Relaxed structures: LaAg3Al2

In LaAg3Al2, every Al atom was replaced by Si or In. Each began in the structure of LaAg3Al2, and the atoms and the lattice relaxed within its symmetry.

LaAg3Al2 (Cmmm), relaxed in r2SCAN (our DFT code) (doubtful: the k-mesh, or the interpolation on it, may be too coarse):
{"group": "Cmmm", "cell": {"a": 5.5, "b": 9.775, "c": 4.498}, "sites": [["Ag", "2c", 0, 0.5, 0.5], ["Ag", "4i", 0, 0.3232, 0], ["Al", "4f", 0.25, 0.25, 0.5], ["La", "2a", 0, 0, 0]]}

LaAg3Al2 (Cmmm), relaxed in PBEsol (our DFT code):
{"group": "Cmmm", "cell": {"a": 5.461, "b": 9.646, "c": 4.465}, "sites": [["Ag", "2c", 0, 0.5, 0.5], ["Ag", "4i", 0, 0.3242, 0], ["Al", "4f", 0.25, 0.25, 0.5], ["La", "2a", 0, 0, 0]]}

LaAg3Al2 (Cmmm), relaxed in AM05 (VASP):
{"group": "Cmmm", "cell": {"a": 5.461, "b": 9.644, "c": 4.465}, "sites": [["Ag", "2c", 0, 0.5, 0.5], ["Ag", "4i", 0, 0.3243, 0], ["Al", "4f", 0.25, 0.25, 0.5], ["La", "2a", 0, 0, 0]]}

LaAg3Al2 (Cmmm), relaxed in SOGGA (VASP):
{"group": "Cmmm", "cell": {"a": 5.445, "b": 9.592, "c": 4.454}, "sites": [["Ag", "2c", 0, 0.5, 0.5], ["Ag", "4i", 0, 0.3249, 0], ["Al", "4f", 0.25, 0.25, 0.5], ["La", "2a", 0, 0, 0]]}

LaAg3Al2 (Cmmm), relaxed in HSE06 (our DFT code):
{"group": "Cmmm", "cell": {"a": 5.48, "b": 9.851, "c": 4.525}, "sites": [["Ag", "2c", 0, 0.5, 0.5], ["Ag", "4i", 0, 0.3222, 0], ["Al", "4f", 0.25, 0.25, 0.5], ["La", "2a", 0, 0, 0]]}

LaAg3Al2 (Cmmm), relaxed in HISS+SOC (our DFT code):
{"group": "Cmmm", "cell": {"a": 5.472, "b": 9.862, "c": 4.522}, "sites": [["Ag", "2c", 0, 0.5, 0.5], ["Ag", "4i", 0, 0.3221, 0], ["Al", "4f", 0.25, 0.25, 0.5], ["La", "2a", 0, 0, 0]]}

LaAg3Al2 (Cmmm), relaxed in optB88-vdW (SIESTA):
{"group": "Cmmm", "cell": {"a": 5.526, "b": 9.839, "c": 4.557}, "sites": [["Ag", "2c", 0, 0.5, 0.5], ["Ag", "4i", 0, 0.3241, 0], ["Al", "4f", 0.25, 0.25, 0.5], ["La", "2a", 0, 0, 0]]}

LaAg3Si2 (Cmmm), relaxed in PBEsol (our DFT code):
{"group": "Cmmm", "cell": {"a": 5.419, "b": 9.558, "c": 4.355}, "sites": [["Ag", "2c", 0, 0.5, 0.5], ["Ag", "4i", 0, 0.3242, 0], ["La", "2a", 0, 0, 0], ["Si", "4f", 0.25, 0.25, 0.5]]}

LaAg3Si2 (Cmmm), relaxed in SOGGA (VASP):
{"group": "Cmmm", "cell": {"a": 5.388, "b": 9.507, "c": 4.336}, "sites": [["Ag", "2c", 0, 0.5, 0.5], ["Ag", "4i", 0, 0.3241, 0], ["La", "2a", 0, 0, 0], ["Si", "4f", 0.25, 0.25, 0.5]]}

LaAg3Si2 (Cmmm), relaxed in HSE06 (our DFT code):
{"group": "Cmmm", "cell": {"a": 5.554, "b": 9.638, "c": 4.381}, "sites": [["Ag", "2c", 0, 0.5, 0.5], ["Ag", "4i", 0, 0.3249, 0], ["La", "2a", 0, 0, 0], ["Si", "4f", 0.25, 0.25, 0.5]]}

LaAg3Si2 (Cmmm), relaxed in HISS+SOC (our DFT code):
{"group": "Cmmm", "cell": {"a": 5.541, "b": 9.634, "c": 4.375}, "sites": [["Ag", "2c", 0, 0.5, 0.5], ["Ag", "4i", 0, 0.3247, 0], ["La", "2a", 0, 0, 0], ["Si", "4f", 0.25, 0.25, 0.5]]}

LaAg3In2 (Cmmm), relaxed in PBEsol (our DFT code):
{"group": "Cmmm", "cell": {"a": 5.838, "b": 9.686, "c": 4.653}, "sites": [["Ag", "2c", 0, 0.5, 0.5], ["Ag", "4i", 0, 0.3391, 0], ["In", "4f", 0.25, 0.25, 0.5], ["La", "2a", 0, 0, 0]]}

LaAg3In2 (Cmmm), relaxed in AM05 (VASP):
{"group": "Cmmm", "cell": {"a": 5.841, "b": 9.693, "c": 4.654}, "sites": [["Ag", "2c", 0, 0.5, 0.5], ["Ag", "4i", 0, 0.3391, 0], ["In", "4f", 0.25, 0.25, 0.5], ["La", "2a", 0, 0, 0]]}

LaAg3In2 (Cmmm), relaxed in SOGGA (VASP):
{"group": "Cmmm", "cell": {"a": 5.81, "b": 9.645, "c": 4.633}, "sites": [["Ag", "2c", 0, 0.5, 0.5], ["Ag", "4i", 0, 0.339, 0], ["In", "4f", 0.25, 0.25, 0.5], ["La", "2a", 0, 0, 0]]}

LaAg3In2 (Cmmm), relaxed in HSE06 (our DFT code):
{"group": "Cmmm", "cell": {"a": 5.905, "b": 9.873, "c": 4.715}, "sites": [["Ag", "2c", 0, 0.5, 0.5], ["Ag", "4i", 0, 0.3386, 0], ["In", "4f", 0.25, 0.25, 0.5], ["La", "2a", 0, 0, 0]]}

LaAg3In2 (Cmmm), relaxed in HISS+SOC (our DFT code):
{"group": "Cmmm", "cell": {"a": 5.877, "b": 9.883, "c": 4.706}, "sites": [["Ag", "2c", 0, 0.5, 0.5], ["Ag", "4i", 0, 0.3376, 0], ["In", "4f", 0.25, 0.25, 0.5], ["La", "2a", 0, 0, 0]]}

LaAg3In2 (Cmmm), relaxed in optB88-vdW (SIESTA):
{"group": "Cmmm", "cell": {"a": 5.952, "b": 9.857, "c": 4.758}, "sites": [["Ag", "2c", 0, 0.5, 0.5], ["Ag", "4i", 0, 0.3409, 0], ["In", "4f", 0.25, 0.25, 0.5], ["La", "2a", 0, 0, 0]]}

LaAg3Si2 (Cmmm), held on the lattice of LaAg3Al2, relaxed in r2SCAN (our DFT code):
{"group": "Cmmm", "cell": {"a": 5.5, "b": 9.774, "c": 4.498}, "sites": [["Ag", "2c", 0, 0.5, 0.5], ["Ag", "4i", 0, 0.3256, 0], ["La", "2a", 0, 0, 0], ["Si", "4f", 0.25, 0.25, 0.5]]}

LaAg3Si2 (Cmmm), held on the lattice of LaAg3Al2, relaxed in PBEsol (our DFT code):
{"group": "Cmmm", "cell": {"a": 5.461, "b": 9.646, "c": 4.466}, "sites": [["Ag", "2c", 0, 0.5, 0.5], ["Ag", "4i", 0, 0.3253, 0], ["La", "2a", 0, 0, 0], ["Si", "4f", 0.25, 0.25, 0.5]]}

LaAg3Si2 (Cmmm), held on the lattice of LaAg3Al2, relaxed in SOGGA (VASP):
{"group": "Cmmm", "cell": {"a": 5.445, "b": 9.592, "c": 4.454}, "sites": [["Ag", "2c", 0, 0.5, 0.5], ["Ag", "4i", 0, 0.3253, 0], ["La", "2a", 0, 0, 0], ["Si", "4f", 0.25, 0.25, 0.5]]}

LaAg3Si2 (Cmmm), held on the lattice of LaAg3Al2, relaxed in HSE06 (our DFT code):
{"group": "Cmmm", "cell": {"a": 5.481, "b": 9.852, "c": 4.524}, "sites": [["Ag", "2c", 0, 0.5, 0.5], ["Ag", "4i", 0, 0.3256, 0], ["La", "2a", 0, 0, 0], ["Si", "4f", 0.25, 0.25, 0.5]]}

LaAg3Si2 (Cmmm), held on the lattice of LaAg3Al2, relaxed in HISS+SOC (our DFT code):
{"group": "Cmmm", "cell": {"a": 5.473, "b": 9.864, "c": 4.521}, "sites": [["Ag", "2c", 0, 0.5, 0.5], ["Ag", "4i", 0, 0.3253, 0], ["La", "2a", 0, 0, 0], ["Si", "4f", 0.25, 0.25, 0.5]]}
